Trigonal KHV2O6 from first principles

This crystal was derived from LiHV2O6 (R3; itself made from LiNbO3 by substitution) by replacing Li by Ag, then replacing Ag by K.

Method
VASP relaxed the cell in PBEsol, with PBE PAW potentials (H, O, K_sv, V_sv), a 520 eV cutoff, Gaussian smearing of 0.02 eV. That geometry also served for G0W0@PBE (VASP).

Computing times, on virtual CPUs of a shared server
Method | k-points | One run
PBEsol (VASP) | 6×6×6 | not given
mBJ (VASP) | 6×6×6 | not given
B3LYP (Quantum ESPRESSO) | 3×3×3 | 4.9 min on 16 CPUs
G0W0@PBE (VASP) | 3×3×3 | not given
One run is the wall time to compute the 10-atom cell from scratch, at fixed geometry with those k-points, plus any analysis of its bands, orbitals and charges, which differs between methods.

A machine-learned potential finds that this structure, once disturbed, distorts and gains at least 165 meV per atom. The G0W0@PBE k-mesh misses a band edge, which was reached by a step of 0.09 eV along the PBEsol bands.

Structure
The crystal is trigonal (R3). Its primitive cell in JSON:
{"lattice_angstrom": [[2.3989, 1.385, 6.2097], [-2.3989, 1.385, 6.2097], [0.0, -2.77, 6.2097]], "species": ["H", "K", "O", "O", "O", "O", "O", "O", "V", "V"], "fractional": [[0.4354, 0.4354, 0.4354], [0.6475, 0.6475, 0.6475], [0.1257, 0.4235, 0.7522], [0.7522, 0.1257, 0.4235], [0.4235, 0.7522, 0.1257], [0.9296, 0.5362, 0.1708], [0.1708, 0.9296, 0.5362], [0.5362, 0.1708, 0.9296], [0.8401, 0.8401, 0.8401], [0.139, 0.139, 0.139]]}

Properties
Method | Band gap (eV) | Formation energy (eV/atom) | Volume per atom (Å³) | Highest TO phonon at Γ (cm⁻¹)
PBEsol | 2.20 | −2.033 | 12.38 | 1219
G0W0@PBE | 3.91 | n/a | n/a | n/a

In PBEsol the gap is nearly direct; the valence edge is mainly O p; the conduction edge is mainly V d.

Stability
At 0 K, PBEsol finds it unstable, with imaginary vibration at the zone centre (down to 1450i cm⁻¹).